Sn4Cd2S3Te3 (P3m1)

This crystal was modelled from Sn4Ge2S3Te3 (P3m1; itself made from Sn2GeTe3 by substitution) by replacing Ge by Cd.

r2SCAN: meta-GGA DFT (VASP), gave the structure
PBEsol: plane-wave DFT (VASP), relaxed for itself
PET-OMat-S: machine-learned potential, relaxed for itself

Computing times, on virtual CPUs of a shared Intel Xeon server
Method | k-points | One run
r2SCAN (VASP) | 9×9×2 | not given
r2SCAN (GPAW) | 9×9×2 | 5.2 min on 8 CPUs
PBEsol (VASP) | 9×9×2 | not given
TPSS (VASP) | 9×9×2 | not given
mBEEF (VASP) | 9×9×2 | not given
HSE06 (VASP) | 8×8×2 | not given
PET-OMat-S | n/a | under 1 s on 1 CPU
One run is the wall time to compute the 12-atom cell from scratch, at fixed geometry with those k-points, plus any analysis of its bands, orbitals and charges, which differs between methods. HSE06 (VASP) takes its exact exchange from every second k-point along each axis.

A machine-learned potential finds that this structure, once disturbed, distorts and gains at least 23 meV per atom. The formation energy's elemental references include the S8 molecule. The density of states is a broadened average over interpolated bands, and can be 20% or more from the value at the Fermi level itself.

The crystal is trigonal (P3m1). Its primitive cell in extended XYZ format, in Å:
12
Lattice="4.2571 0 0 -2.1286 3.6868 0 0 0 20.5282" pbc="T T T"
S 0 2.458 3.545
S 2.129 1.229 6.378
S 0 0 0.334
Cd 0 0 4.967
Cd 0 0 15.581
Sn 0 2.458 7.962
Sn 2.129 1.229 1.948
Sn 0 2.458 19.302
Sn 2.129 1.229 11.853
Te 0 2.458 13.812
Te 2.129 1.229 17.319
Te 0 0 9.904

At 0 K, PET-OMat-S finds it unstable, with imaginary vibration at the zone centre (down to 54i cm⁻¹).

Method | Formation energy (eV/atom) | Volume per atom (Å³) | Density of states within 0.4 eV of E_F (states/eV per atom)
r2SCAN | −0.364 | 26.85 | 0.09
PBEsol | −0.347 | 25.87 | 0.16
PET-OMat-S | −0.340 | 27.31 | n/a

It has no band gap in r2SCAN.